Magnetic moments of Ni2SiGe2 (P63/mmc)

The starting structure is that of Pt2Si3 (P63/mmc), with Pt replaced by Ni, and the Si on one of its sites replaced by Ge.

Method
VASP relaxed the atoms and the lattice in PBE, with PBE PAW potentials (Si, Ni_pv, Ge_d), a 520 eV cutoff, Gaussian smearing of 0.1 eV and 8×8×2 k-points along the computed cell's own vectors. The spins are collinear and spin–orbit coupling is left out, so no moment has an orbital part. An atom's moment is the part within a sphere round it, so the atoms' moments needn't add up to the cell's.

Computing times, on virtual CPUs of a shared Intel Xeon server
Method | k-points | Work | Runs | Total CPU time
PBE (VASP) | 8×8×2 | 1 cell of 10 atoms, relaxed | 6 | 2.7 h
A total includes any relaxation, mostly from another method's geometry, and further runs for band edges, spin states, other properties or references, whose cells and meshes can differ.

The PBE formation energy is against the pure elements, each relaxed by the same method, and has no fitted corrections. In a test on known compounds, such values lay typically 0.05 eV per atom from measured enthalpies, and over 0.18 in one case of ten. It doesn't show whether the crystal is stable against other compounds.

Structure
The crystal is hexagonal (P63/mmc). Its 10-atom cell in JSON:
{"lattice_angstrom": [[3.7925, 0.0, 0.0], [-1.8962, 3.2844, 0.0], [0.0, 0.0, 11.5825]], "species": ["Si", "Si", "Ni", "Ni", "Ni", "Ni", "Ge", "Ge", "Ge", "Ge"], "fractional": [[0.0, 0.0, 0.25], [0.0, 0.0, 0.75], [0.3333, 0.6667, 0.3519], [0.6667, 0.3333, 0.8519], [0.6667, 0.3333, 0.6481], [0.3333, 0.6667, 0.1481], [0.3333, 0.6667, 0.5695], [0.6667, 0.3333, 0.0695], [0.6667, 0.3333, 0.4305], [0.3333, 0.6667, 0.9305]]}

Spin moments in μB, in the same order of atoms:
PBE: 0.00 0.00 0.00 0.00 0.00 0.00 0.00 0.00 0.00 0.00

Results
Property | Method and value
Net spin moment of the 10-atom cell | PBE gives 0.00 μB
Formation energy | PBE gives −0.227 eV/atom
Volume | PBE gives 14.43 Å³ per atom

In PBE the state given has no atom with a moment of 0.1 μB or more, and no gap or one of under 0.1 eV. Its spins started with sizes of 1.5 μB on Ni. The crystal was first relaxed from a start with parallel spins, and two other patterns of signs were then tried at that geometry. Both ended with much the same moments as the first. An order that wasn't tried may lie lower. The relaxation kept the symmetry of the atoms and their starting spins. Any distortions of under 0.02 Å were then averaged out.